Cs3K3CoO4 (P63mc)

The starting structure is that of K6CdO4 (P63mc), with Cd replaced by Co, and the K on one of its sites replaced by Cs.

Method
VASP relaxed the atoms and the lattice in PBE+U, with PBE PAW potentials (O, K_sv, Co, Cs_sv), a 520 eV cutoff, Gaussian smearing of 0.05 eV, U = 3.32 eV on Co d and 3×3×3 k-points along the computed cell's own vectors. r2SCAN was run once at that geometry, with no U, from the same starting spins. The spins are collinear and spin–orbit coupling is left out, so no moment has an orbital part. An atom's moment is the part within a sphere round it, so the atoms' moments needn't add up to the cell's. In a test, such moments on V to Ni lay typically 0.2 to 0.4 μB from measured ordered moments. In a test, a search of spin orders like the one below ended with antiparallel spins for three in four known antiferromagnets, and with parallel ones for seven in eight ferromagnets.

Computing times, on virtual CPUs of a shared Intel Xeon server
Method | k-points | Work | Runs | Total CPU time
PBE+U (VASP) | 3×3×3 | 1 cell of 22 atoms, relaxed | 4 | 74 min
r2SCAN (VASP) | 3×3×3 | 1 cell of 22 atoms, fixed geometry | 1 | 46 min
A total includes any relaxation, mostly from another method's geometry, and further runs for band edges, spin states, other properties or references, whose cells and meshes can differ.

A machine-learned potential finds that the relaxed structure, once disturbed, distorts and gains about 74 meV per atom or more. The PBE+U formation energy is against the pure elements, each relaxed by the same method but with no U on Co. It includes the fitted corrections of Wang et al. (2021) that the Materials Project uses: −0.687 eV for each O and −1.638 eV for each Co. In a test on known compounds, such values lay typically 0.05 eV per atom from measured enthalpies, and over 0.18 in one case of ten. It doesn't show whether the crystal is stable against other compounds.

Structure
The crystal is hexagonal (P63mc). Its 22-atom cell in extended XYZ format, in Å:
22
Lattice="9.0923 0 0 -4.5462 7.8742 0 0 0 7.2295" pbc="T T T"
O 4.546 4.676 6.008
O -1.777 6.275 2.394
O 1.777 6.275 2.394
O 2.769 1.599 6.008
O 6.323 1.599 6.008
O 0 3.198 2.394
O 0 5.249 7.016
O 4.546 2.625 3.402
K 4.546 5.561 3.479
K -2.543 6.718 7.094
K 2.543 6.718 7.094
K 0 2.313 7.094
K 7.089 1.157 3.479
K 2.003 1.157 3.479
Co 0 5.249 1.771
Co 4.546 2.625 5.385
Cs -1.785 4.219 4.675
Cs 4.546 0.563 1.06
Cs 1.785 4.219 4.675
Cs 0 7.311 4.675
Cs 2.761 3.655 1.06
Cs 6.331 3.655 1.06

Spin moments in μB, in the same order of atoms:
PBE+U: −0.03 0.03 0.03 −0.03 −0.03 0.03 0.06 −0.06 0.00 0.00 0.00 0.00 0.00 0.00 2.61 −2.61 0.00 0.00 0.00 0.00 0.00 0.00
r2SCAN: −0.04 0.04 0.04 −0.04 −0.04 0.04 0.10 −0.10 0.00 0.00 0.00 0.00 0.00 0.00 2.54 −2.54 0.00 0.00 0.00 0.00 0.00 0.00

Results
Property | Method and value
Net spin moment of the 22-atom cell | PBE+U gives 0.00 μB, r2SCAN gives 0.00 μB
Formation energy | PBE+U gives −1.185 eV/atom
Volume | PBE+U gives 23.53 Å³ per atom

In PBE+U the state given has antiparallel spins that cancel, and a gap at the computed k-points. Its spins started with sizes of 4 μB on Co. The crystal was first relaxed from a start with parallel spins, and one other pattern of signs was then tried at that geometry. That lay 3 meV per atom of Co below the first state, so it was relaxed in its turn and is the one given. The first had parallel spins, with a net moment of 6.00 μB for this cell. So small a difference leaves the true order open. The relaxation kept the symmetry of the atoms and their starting spins. Any distortions of under 0.02 Å were then averaged out.